Computed properties of Ir2NiCu2Al5 (Amm2)

The starting structure is that of AlCu (Pm-3m), with 2/5 of the Cu replaced by Ir and 1/5 of the Cu replaced by Ni in one ordered arrangement.

How was it computed?
The geometry is from r2SCAN (our DFT code, 500 eV cutoff) under symmetry constraints. Single-point runs followed with the hybrid HSE06 (our DFT code). Values from PBEsol (our DFT code) follow a separate relaxation.

Computing times, on virtual CPUs of a shared AMD EPYC server
Method | k-points | One run
r2SCAN (our DFT code) | 12×8×8 | 3.6 min on 1 CPU
r2SCAN (VASP) | 12×8×8 | not given
PBEsol (our DFT code) | 12×8×8 | 2 min on 1 CPU
r2SCAN+rVV10 (our DFT code) | 12×8×8 | 1.9 min on 1 CPU
HSE06 (our DFT code) | 11×8×8 | 93 s on 12 CPUs
HISS (our DFT code) | 11×8×8 | 89 s on 12 CPUs
One run is the wall time to compute the 10-atom cell from scratch, at fixed geometry with those k-points, plus any analysis of its bands, orbitals and charges, which differs between methods.

The properties listed below are for a state with no moment on Ni. HSE06 tends to make a metal's bands too wide and its moments too large, so a GGA is often nearer to measurement. The density of states is a broadened average over interpolated bands, and can be 20% or more from the value at the Fermi level itself.

Where are the atoms?
data_Ir2NiCu2Al5
_symmetry_space_group_name_H-M 'Amm2'
_symmetry_Int_Tables_number 38
_cell_length_a 2.958
_cell_length_b 4.184
_cell_length_c 20.892
_cell_angle_alpha 90
_cell_angle_beta 90
_cell_angle_gamma 90
loop_
_atom_site_label
_atom_site_fract_x
_atom_site_fract_y
_atom_site_fract_z
Al1 0 0 0.9999
Al2 0 0 0.6042
Al3 0 0 0.2011
Al4 0 0 0.7969
Al5 0 0 0.3986
Ni1 0.5 0 0.7024
Cu1 0.5 0 0.2997
Cu2 0.5 0 0.8971
Ir1 0.5 0 0.1016
Ir2 0.5 0 0.4984

What is known of its stability?
At 0 K, PBEsol finds no imaginary vibration at the zone centre, though the machine-learned potential MACE-MPA-0 finds a vibration that is very soft or unstable.

What does the calculation predict?
Formation energy (eV/atom): r2SCAN gives −0.640, PBEsol gives −0.590
Volume per atom (Å³): r2SCAN gives 12.93, PBEsol gives 12.89
Bulk modulus (GPa): PBEsol gives 180
Density of states at E_F (states/eV per atom): r2SCAN gives 0.27, HSE06 gives 0.19, PBEsol gives 0.29
Shear modulus (GPa): PBEsol gives 51
Debye temperature from elasticity (K): PBEsol gives 340

It has no band gap in r2SCAN. It has none in HSE06 or HISS either.